Relaxed structures: Ga2B2N3P

Hydrostatic pressure was applied to Ga2B2N3P. The atoms and the lattice relaxed at each pressure.

Ga2B2N3P (Pmm2), at 2 GPa, relaxed in PBE+D3(BJ) (Quantum ESPRESSO):
{"group": "Pmm2", "cell": {"a": 2.647, "b": 2.866, "c": 11.328}, "sites": [["B", "1a", 0, 0, 0.1007], ["B", "1d", 0.5, 0.5, 0.2547], ["Ga", "1a", 0, 0, 0.4422], ["Ga", "1d", 0.5, 0.5, 0.6759], ["N", "1b", 0, 0.5, 0.3257], ["N", "1c", 0.5, 0, 0.1731], ["N", "1c", 0.5, 0, 0.5561], ["P", "1b", 0, 0.5, 0.9715]]}

Ga2B2N3P (Pmm2), at 4 GPa, relaxed in PBE+D3(BJ) (Quantum ESPRESSO):
{"group": "Pmm2", "cell": {"a": 2.638, "b": 2.85, "c": 11.173}, "sites": [["B", "1a", 0, 0, 0.0979], ["B", "1d", 0.5, 0.5, 0.2538], ["Ga", "1a", 0, 0, 0.4439], ["Ga", "1d", 0.5, 0.5, 0.6805], ["N", "1b", 0, 0.5, 0.3258], ["N", "1c", 0.5, 0, 0.1713], ["N", "1c", 0.5, 0, 0.5593], ["P", "1b", 0, 0.5, 0.9674]]}

Ga2B2N3P (Pmm2), at 6 GPa, relaxed in PBE+D3(BJ) (Quantum ESPRESSO):
{"group": "Pmm2", "cell": {"a": 2.629, "b": 2.836, "c": 11.062}, "sites": [["B", "1a", 0, 0, 0.096], ["B", "1d", 0.5, 0.5, 0.2532], ["Ga", "1a", 0, 0, 0.445], ["Ga", "1d", 0.5, 0.5, 0.6837], ["N", "1b", 0, 0.5, 0.3259], ["N", "1c", 0.5, 0, 0.1701], ["N", "1c", 0.5, 0, 0.5615], ["P", "1b", 0, 0.5, 0.9645]]}

Ga2B2N3P (Pmm2), at 8 GPa, relaxed in PBE+D3(BJ) (Quantum ESPRESSO):
{"group": "Pmm2", "cell": {"a": 2.622, "b": 2.824, "c": 10.974}, "sites": [["B", "1a", 0, 0, 0.0945], ["B", "1d", 0.5, 0.5, 0.2527], ["Ga", "1a", 0, 0, 0.4459], ["Ga", "1d", 0.5, 0.5, 0.6863], ["N", "1b", 0, 0.5, 0.3259], ["N", "1c", 0.5, 0, 0.1691], ["N", "1c", 0.5, 0, 0.5633], ["P", "1b", 0, 0.5, 0.9623]]}
